Relaxed structures: TiMo

In TiMo, every Ti atom was replaced by Nb, Hf or Ta. Each began in the structure of TiMo, and the atoms and the lattice relaxed within its symmetry.

HfMo (Pm-3m), relaxed in r2SCAN (our DFT code):
{"group": "Pm-3m", "cell": {"a": 3.309}, "sites": [["Hf", "1a", 0, 0, 0], ["Mo", "1b", 0.5, 0.5, 0.5]]}

HfMo (Pm-3m), relaxed in PBEsol (our DFT code):
{"group": "Pm-3m", "cell": {"a": 3.281}, "sites": [["Hf", "1a", 0, 0, 0], ["Mo", "1b", 0.5, 0.5, 0.5]]}

HfMo (Pm-3m), relaxed in MS2 (GPAW):
{"group": "Pm-3m", "cell": {"a": 3.289}, "sites": [["Hf", "1a", 0, 0, 0], ["Mo", "1b", 0.5, 0.5, 0.5]]}

TaMo (Pm-3m), relaxed in r2SCAN (our DFT code):
{"group": "Pm-3m", "cell": {"a": 3.217}, "sites": [["Mo", "1b", 0.5, 0.5, 0.5], ["Ta", "1a", 0, 0, 0]]}

HfMo (Pm-3m), held on the lattice of TiMo, relaxed in r2SCAN (our DFT code):
{"group": "Pm-3m", "cell": {"a": 3.153}, "sites": [["Hf", "1a", 0, 0, 0], ["Mo", "1b", 0.5, 0.5, 0.5]]}

HfMo (Pm-3m), held on the lattice of TiMo, relaxed in PBEsol (our DFT code):
{"group": "Pm-3m", "cell": {"a": 3.125}, "sites": [["Hf", "1a", 0, 0, 0], ["Mo", "1b", 0.5, 0.5, 0.5]]}

HfMo (Pm-3m), held on the lattice of TiMo, relaxed in MS2 (GPAW):
{"group": "Pm-3m", "cell": {"a": 3.148}, "sites": [["Hf", "1a", 0, 0, 0], ["Mo", "1b", 0.5, 0.5, 0.5]]}
